Relaxed structures: NaAlTe2

One point defect at a time was put into NaAlTe2: Al-on-Na antisite; Al-on-Te antisite (4-fold site). The perfect cell has 36 atoms. Its lattice was held, and the atoms relaxed.

NaAlTe2 (Amm2), relaxed in PBE+D3(BJ):
{"group": "Amm2", "cell": {"a": 3.874, "b": 3.857, "c": 14.791}, "sites": [["Al", "2a", 0, 0, 0.1529], ["Na", "2b", 0.5, 0, 0.9219], ["Te", "2a", 0, 0, 0.3267], ["Te", "2b", 0.5, 0, 0.5984]]}

A neutral Al-on-Na antisite in NaAlTe2 (Amm2), 36-atom cell, relaxed in PBE+D3(BJ):
{"group": "Amm2", "cell": {"a": 11.622, "b": 11.57, "c": 14.791}, "sites": [["Al", "2a", 0, 0, 0.1622], ["Al", "2b", 0.5, 0, 0.8006], ["Al", "4c", 0.3364, 0, 0.1577], ["Al", "4d", 0, 0.1649, 0.658], ["Al", "8f", 0.3293, 0.1749, 0.6541], ["Na", "4c", 0.166, 0, 0.9236], ["Na", "4e", 0.5, 0.1662, 0.4218], ["Na", "8f", 0.1685, 0.1685, 0.4261], ["Te", "2a", 0, 0, 0.335], ["Te", "2b", 0.5, 0, 0.6097], ["Te", "4c", 0.1682, 0, 0.6024], ["Te", "4c", 0.331, 0, 0.3315], ["Te", "4d", 0, 0.1688, 0.8312], ["Te", "4e", 0.5, 0.1665, 0.0968], ["Te", "8f", 0.1647, 0.1648, 0.1026], ["Te", "8f", 0.3377, 0.162, 0.8288]]}

A neutral Al-on-Te antisite (4-fold site) in NaAlTe2 (Amm2), 36-atom cell, relaxed in PBE+D3(BJ):
{"group": "Amm2", "cell": {"a": 11.622, "b": 11.57, "c": 14.791}, "sites": [["Al", "2a", 0, 0, 0.155], ["Al", "2b", 0.5, 0, 0.6478], ["Al", "4c", 0.3336, 0, 0.1578], ["Al", "4d", 0, 0.1666, 0.651], ["Al", "8f", 0.3321, 0.1647, 0.6456], ["Na", "2b", 0.5, 0, 0.9242], ["Na", "4c", 0.1684, 0, 0.9209], ["Na", "4e", 0.5, 0.1748, 0.4228], ["Na", "8f", 0.1666, 0.1712, 0.4202], ["Te", "2a", 0, 0, 0.3285], ["Te", "4c", 0.1621, 0, 0.5938], ["Te", "4c", 0.3336, 0, 0.3331], ["Te", "4d", 0, 0.1646, 0.8248], ["Te", "4e", 0.5, 0.1628, 0.0997], ["Te", "8f", 0.1665, 0.165, 0.0987], ["Te", "8f", 0.3346, 0.1625, 0.8196]]}
